Computed properties of Ru2PAs (Pmn21)

The starting structure is that of RuP (Pnma), with half of the P replaced by As in one ordered arrangement.

How was it computed?
Structure relaxed by PBEsol in the program GPAW. Relaxed separately: the machine-learned potential SevenNet-0.

Computing times, on virtual CPUs of a shared server
Method | k-points | One run
PBEsol (GPAW) | 11×6×6 | 3.3 min on 4 CPUs
SevenNet-0 | n/a | under 1 s on 1 CPU
One run is the wall time to compute the 8-atom cell from scratch, at fixed geometry with those k-points, plus any analysis of its bands, orbitals and charges, which differs between methods.

The density of states is a broadened average over interpolated bands, and can be 20% or more from the value at the Fermi level itself. The formation energy's elemental references include orthorhombic P.

Where are the atoms?
The crystal is orthorhombic (Pmn21). Its primitive cell in JSON:
{"lattice_angstrom": [[3.2041, 0.0, 0.0], [0.0, 5.6181, 0.0], [0.0, 0.0, 6.243]], "species": ["P", "P", "As", "As", "Ru", "Ru", "Ru", "Ru"], "fractional": [[0.0, 0.4454, 0.0677], [0.5, 0.5546, 0.5677], [0.5, 0.0575, 0.9355], [0.0, 0.9425, 0.4355], [0.5, 0.259, 0.2951], [0.0, 0.2589, 0.7017], [0.5, 0.7411, 0.2017], [0.0, 0.741, 0.7951]]}

What does the calculation predict?
Property | Method and value
Formation energy (eV/atom) | PBEsol gives −0.439, SevenNet-0 gives −0.450
Volume per atom (Å³) | PBEsol gives 14.05, SevenNet-0 gives 14.62
Bulk modulus (GPa) | SevenNet-0 gives 145
Density of states at E_F (states/eV per atom) | PBEsol gives 0.59
Highest phonon at Γ (cm⁻¹) | SevenNet-0 gives 328

It has no band gap in PBEsol, and the states at the Fermi level are mainly Ru d.

What is known of its stability?
At 0 K, PBEsol in the program VASP finds no imaginary vibration at the zone centre.